Monoclinic LuScTa2O8 from first principles

The starting structure is that of LuTaO4 (P2/c), with 1/2 of the Lu replaced by Sc in one ordered arrangement.

PBEsol: plane-wave DFT (VASP), gave the structure
r2SCAN0: hybrid DFT (VASP), at the PBEsol geometry
SevenNet-l3i5: machine-learned potential, relaxed for itself
mBJ: DFT with a model potential (VASP), at the PBEsol geometry

Computing times, on virtual CPUs of a shared server
Method | k-points | One run
PBEsol (VASP) | 6×5×5 | 2.8 min on 2 CPUs
mBJ (VASP) | 6×5×5 | 9.8 min on 2 CPUs
r2SCAN0 (VASP) | 3×3×3 | 11 min on 8 CPUs
SevenNet-l3i5 | n/a | under 1 s on 1 CPU
One run is the wall time to compute the 12-atom cell from scratch, at fixed geometry with those k-points, plus any analysis of its bands, orbitals and charges, which differs between methods.

PBEsol (VASP): With the Lu_3 pseudopotential, Lu's bonds to O and F come out up to about 1% shorter than in all-electron runs with the same functional, and volumes up to 4% smaller.

Band gap (eV): PBEsol gives 4.15, r2SCAN0 gives 6.93, mBJ gives 5.38
Formation energy (eV/atom): PBEsol gives −3.336, SevenNet-l3i5 gives −3.237
Volume per atom (Å³): PBEsol gives 11.89, SevenNet-l3i5 gives 12.34
Bulk modulus (GPa): SevenNet-l3i5 gives 160
Harmonic-mean electron mass (m_e): PBEsol gives 1.614, mBJ gives 2.041

In PBEsol the gap is nearly direct; the valence edge is mainly O p; the conduction edge is mainly Ta d.

At 0 K, SevenNet-l3i5 finds no imaginary vibration in a supercell of 48 atoms.

data_LuScTa2O8
_symmetry_space_group_name_H-M 'P2'
_symmetry_Int_Tables_number 3
_cell_length_a 4.889
_cell_length_b 5.677
_cell_length_c 5.146
_cell_angle_alpha 90
_cell_angle_beta 92.42
_cell_angle_gamma 90
loop_
_atom_site_label
_atom_site_fract_x
_atom_site_fract_y
_atom_site_fract_z
O1 0.2907 0.401 0.3066
O2 0.7239 0.6028 0.1943
O3 0.2359 0.8848 0.342
O4 0.7618 0.1087 0.1458
Sc1 0 0.815 0
Lu1 0 0.1884 0.5
Ta1 0.5 0.3219 0
Ta2 0.5 0.6801 0.5

Lu has 6 O at 2.14 to 2.25 Å; Sc has 6 O at 2.09 to 2.18 Å; Ta has 6 O at 1.89 to 2.16 Å.